Relaxed structures: ZnS

Hydrostatic pressure was applied to ZnS. The atoms and the lattice relaxed at each pressure.

ZnS (P63mc), at 2.5 GPa, relaxed in PBEsol (Quantum ESPRESSO):
{"group": "P6_3mc", "cell": {"a": 3.744, "c": 12.265}, "sites": [["S", "2a", 0, 0, 0.1872], ["S", "2b", "1/3", "2/3", 0.4375], ["Zn", "2a", 0, 0, 0.0002], ["Zn", "2b", "1/3", "2/3", 0.2501]]}

ZnS (P63mc), at 2.5 GPa, relaxed in vdW-DF2 (VASP):
{"group": "P6_3mc", "cell": {"a": 3.885, "c": 12.742}, "sites": [["S", "2a", 0, 0, 0.1871], ["S", "2b", "1/3", "2/3", 0.4375], ["Zn", "2a", 0, 0, 0.0003], ["Zn", "2b", "1/3", "2/3", 0.2501]]}

ZnS (P63mc), at 5 GPa, relaxed in vdW-DF2 (VASP):
{"group": "P6_3mc", "cell": {"a": 3.841, "c": 12.605}, "sites": [["S", "2a", 0, 0, 0.187], ["S", "2b", "1/3", "2/3", 0.4374], ["Zn", "2a", 0, 0, 0.0004], ["Zn", "2b", "1/3", "2/3", 0.2502]]}

ZnS (P63mc), at 7.5 GPa, relaxed in LDA (GPAW):
{"group": "P6_3mc", "cell": {"a": 3.641, "c": 11.951}, "sites": [["S", "2a", 0, 0, 0.187], ["S", "2b", "1/3", "2/3", 0.4374], ["Zn", "2a", 0, 0, 0.0004], ["Zn", "2b", "1/3", "2/3", 0.2502]]}

ZnS (P63mc), at 7.5 GPa, relaxed in vdW-DF2 (VASP):
{"group": "P6_3mc", "cell": {"a": 3.803, "c": 12.488}, "sites": [["S", "2a", 0, 0, 0.187], ["S", "2b", "1/3", "2/3", 0.4374], ["Zn", "2a", 0, 0, 0.0004], ["Zn", "2b", "1/3", "2/3", 0.2502]]}
